Computed properties of Mg4BiAsN6 (Cm)

This crystal was built from Mg2SbN3 (Cmc21) by replacing 50% of the Sb by Bi in an ordered pattern, then replacing Sb by As.

We optimised the atoms and lattice with plane-wave r2SCAN in our DFT code, keeping the symmetry. We then ran the hybrid HSE06 (our DFT code) on the result. For comparison we relaxed it with PBEsol (our DFT code).

Computing times, on virtual CPUs of a shared AMD EPYC server
Method | k-points | One run
r2SCAN (our DFT code) | 5×5×5 | 93 s on 1 CPU
PBEsol (our DFT code) | 5×5×5 | 44 s on 1 CPU
LAK (VASP) | 5×5×5 | not given
TASK (VASP) | 5×5×5 | not given
HSE06 (our DFT code) | 3×3×3 | 71 s on 1 CPU
B3LYP (VASP) | 3×3×3 | not given
One run is the wall time to compute the 12-atom cell from scratch, at fixed geometry with those k-points, plus any analysis of its bands, orbitals and charges, which differs between methods.

Spin-orbit coupling is left out of the properties listed below, though the crystal holds Bi.

The crystal is monoclinic, Cm (No. 8), with a = 5.865 Å, b = 10.163 Å, c = 5.315 Å, β = 90.3°. Its sites are N 2a (0.631, 0, 0.097), 2a (0.327, 0, 0.658), 4b (0.332, 0.3297, 0.609), 4b (0.188, 0.1470, 0.109); Mg 4b (0.343, 0.3260, 0.001), 4b (0.164, 0.1641, 0.500); Bi 2a (0.666, 0, 0.508); As 2a (0.322, 0, 0.006). Mg has 4 N at 2.03 to 2.22 Å; Bi has 4 N at 2.05 to 2.19 Å; As has 4 N at 1.77 to 1.87 Å.

Property | r2SCAN | HSE06 | PBEsol
Band gap (eV) | 1.64 | 2.43 | 1.21
Formation energy (eV/atom) | −0.414 | n/a | −0.343
Volume per atom (Å³) | 13.20 | n/a | 13.23
Mean static permittivity | 9.9 | n/a | n/a
Bulk modulus (GPa) | n/a | n/a | 120
Harmonic-mean electron mass (m_e) | 0.286 | n/a | 0.234

In r2SCAN the gap is nearly direct; the valence edge is mainly N p; the conduction edge is mainly N p, Mg s and N s. TASK in the program VASP disagrees on the harmonic-mean electron mass, giving 0.418 m_e.

At 0 K, r2SCAN finds no imaginary vibration at the zone centre.